Relaxed structures: Tl

In pure Tl, a fraction x of the Tl atoms was replaced by Ag. Every composition used one cell of 4 atoms, and the atoms and the lattice relaxed.

Tl (Im-3m), relaxed in PBE (Quantum ESPRESSO):
{"group": "Im-3m", "cell": {"a": 3.978}, "sites": [["Tl", "2a", 0, 0, 0]]}

Tl (Im-3m), relaxed in r2SCAN+D3(BJ) (GPAW):
{"group": "Im-3m", "cell": {"a": 3.874}, "sites": [["Tl", "2a", 0, 0, 0]]}

Tl (Im-3m), relaxed in PBE+D3(BJ) (CP2K):
{"group": "Im-3m", "cell": {"a": 3.908}, "sites": [["Tl", "2a", 0, 0, 0]]}

Tl3Ag (Fm-3m), unstable to distortion according to a learned potential, relaxed in PBE+D3(BJ) (CP2K):
{"group": "Fm-3m", "cell": {"a": 7.496}, "sites": [["Ag", "4a", 0, 0, 0], ["Tl", "4b", 0, 0, 0.5], ["Tl", "8c", 0.25, 0.25, 0.25]]}

TlAg (Pm-3m), relaxed in PBEsol (VASP):
{"group": "Pm-3m", "cell": {"a": 3.516}, "sites": [["Ag", "1a", 0, 0, 0], ["Tl", "1b", 0.5, 0.5, 0.5]]}

TlAg (Pm-3m), relaxed in PBE (Quantum ESPRESSO):
{"group": "Pm-3m", "cell": {"a": 3.627}, "sites": [["Ag", "1a", 0, 0, 0], ["Tl", "1b", 0.5, 0.5, 0.5]]}

TlAg (Pm-3m), relaxed in r2SCAN+D3(BJ) (GPAW):
{"group": "Pm-3m", "cell": {"a": 3.536}, "sites": [["Ag", "1a", 0, 0, 0], ["Tl", "1b", 0.5, 0.5, 0.5]]}

TlAg (Pm-3m), relaxed in PBE+D3(BJ) (CP2K):
{"group": "Pm-3m", "cell": {"a": 3.549}, "sites": [["Ag", "1a", 0, 0, 0], ["Tl", "1b", 0.5, 0.5, 0.5]]}

TlAg3 (Fm-3m), unstable to distortion according to a learned potential, relaxed in PBE+D3(BJ) (CP2K):
{"group": "Fm-3m", "cell": {"a": 6.714}, "sites": [["Ag", "4b", 0, 0, 0.5], ["Ag", "8c", 0.25, 0.25, 0.25], ["Tl", "4a", 0, 0, 0]]}
